Relaxed structures: TiNbAlC

In TiNbAlC, one Al atom in 8 (next to 6 Al and 6 Nb) was replaced by Si, Cd or Sn. All runs used one cell of 32 atoms, in which the atoms and the lattice relaxed.

TiNbAlC (P-6m2), relaxed in r2SCAN (VASP):
{"group": "P-6m2", "cell": {"a": 3.068, "c": 13.888}, "sites": [["Al", "1d", "1/3", "2/3", 0.5], ["Al", "1e", "2/3", "1/3", 0], ["C", "2g", 0, 0, 0.2558], ["Nb", "2h", "1/3", "2/3", 0.1627], ["Ti", "2i", "2/3", "1/3", 0.3374]]}

Si substituting for Al (next to 6 Al and 6 Nb) in TiNbAlC (P-6m2), 1 in 8, relaxed in r2SCAN (VASP):
{"group": "P-6m2", "cell": {"a": 6.134, "c": 13.785}, "sites": [["Al", "1d", "1/3", "2/3", 0.5], ["Al", "3j", 0.0059, 0.5029, 0], ["Al", "3k", 0.3349, 0.1675, 0.5], ["C", "2i", "2/3", "1/3", 0.2533], ["C", "6n", 0.1662, 0.3324, 0.2547], ["Nb", "2h", "1/3", "2/3", 0.162], ["Nb", "6n", 0.3311, 0.1656, 0.1595], ["Si", "1a", 0, 0, 0], ["Ti", "2g", 0, 0, 0.3369], ["Ti", "6n", 0.5006, 0.0011, 0.3363]]}

Si substituting for Al (next to 6 Al and 6 Nb) in TiNbAlC (P-6m2), 1 in 8, relaxed in PBEsol (VASP):
{"group": "P-6m2", "cell": {"a": 6.099, "c": 13.708}, "sites": [["Al", "1d", "1/3", "2/3", 0.5], ["Al", "3j", 0.0057, 0.5028, 0], ["Al", "3k", 0.3346, 0.1673, 0.5], ["C", "2i", "2/3", "1/3", 0.2532], ["C", "6n", 0.1662, 0.3324, 0.2546], ["Nb", "2h", "1/3", "2/3", 0.1626], ["Nb", "6n", 0.3311, 0.1655, 0.1602], ["Si", "1a", 0, 0, 0], ["Ti", "2g", 0, 0, 0.3366], ["Ti", "6n", 0.5006, 0.0011, 0.336]]}

Cd substituting for Al (next to 6 Al and 6 Nb) in TiNbAlC (P-6m2), 1 in 8, relaxed in r2SCAN (VASP):
{"group": "P-6m2", "cell": {"a": 6.154, "c": 13.968}, "sites": [["Al", "1d", "1/3", "2/3", 0.5], ["Al", "3j", 0.5018, 0.0036, 0], ["Al", "3k", 0.3326, 0.1663, 0.5], ["C", "2i", "2/3", "1/3", 0.2576], ["C", "6n", 0.167, 0.334, 0.2572], ["Cd", "1a", 0, 0, 0], ["Nb", "2h", "1/3", "2/3", 0.1643], ["Nb", "6n", 0.335, 0.1675, 0.1663], ["Ti", "2g", 0, 0, 0.3382], ["Ti", "6n", 0.0007, 0.5003, 0.3385]]}

Cd substituting for Al (next to 6 Al and 6 Nb) in TiNbAlC (P-6m2), 1 in 8, relaxed in PBEsol (VASP):
{"group": "P-6m2", "cell": {"a": 6.118, "c": 13.881}, "sites": [["Al", "1d", "1/3", "2/3", 0.5], ["Al", "3j", 0.5013, 0.0026, 0], ["Al", "3k", 0.3326, 0.1663, 0.5], ["C", "2i", "2/3", "1/3", 0.2574], ["C", "6n", 0.167, 0.334, 0.2569], ["Cd", "1a", 0, 0, 0], ["Nb", "2h", "1/3", "2/3", 0.1649], ["Nb", "6n", 0.3348, 0.1674, 0.1666], ["Ti", "2g", 0, 0, 0.3378], ["Ti", "6n", 0.0006, 0.5003, 0.3382]]}

Sn substituting for Al (next to 6 Al and 6 Nb) in TiNbAlC (P-6m2), 1 in 8, relaxed in r2SCAN (VASP):
{"group": "P-6m2", "cell": {"a": 6.149, "c": 13.958}, "sites": [["Al", "1d", "1/3", "2/3", 0.5], ["Al", "3j", 0.5004, 0.0008, 0], ["Al", "3k", 0.3334, 0.1667, 0.5], ["C", "2i", "2/3", "1/3", 0.2579], ["C", "6n", 0.1667, 0.3334, 0.2574], ["Nb", "2h", "1/3", "2/3", 0.1638], ["Nb", "6n", 0.3351, 0.1675, 0.1651], ["Sn", "1a", 0, 0, 0], ["Ti", "2g", 0, 0, 0.3384], ["Ti", "6n", 0.0005, 0.5002, 0.3383]]}

Sn substituting for Al (next to 6 Al and 6 Nb) in TiNbAlC (P-6m2), 1 in 8, relaxed in PBEsol (VASP):
{"group": "P-6m2", "cell": {"a": 6.114, "c": 13.872}, "sites": [["Al", "1d", "1/3", "2/3", 0.5], ["Al", "3j", 0.5001, 0.0001, 0], ["Al", "3k", 0.3335, 0.1667, 0.5], ["C", "2i", "2/3", "1/3", 0.2577], ["C", "6n", 0.1667, 0.3334, 0.2572], ["Nb", "2h", "1/3", "2/3", 0.1645], ["Nb", "6n", 0.3349, 0.1674, 0.1656], ["Sn", "1a", 0, 0, 0], ["Ti", "2g", 0, 0, 0.338], ["Ti", "6n", 0.0004, 0.5002, 0.3379]]}
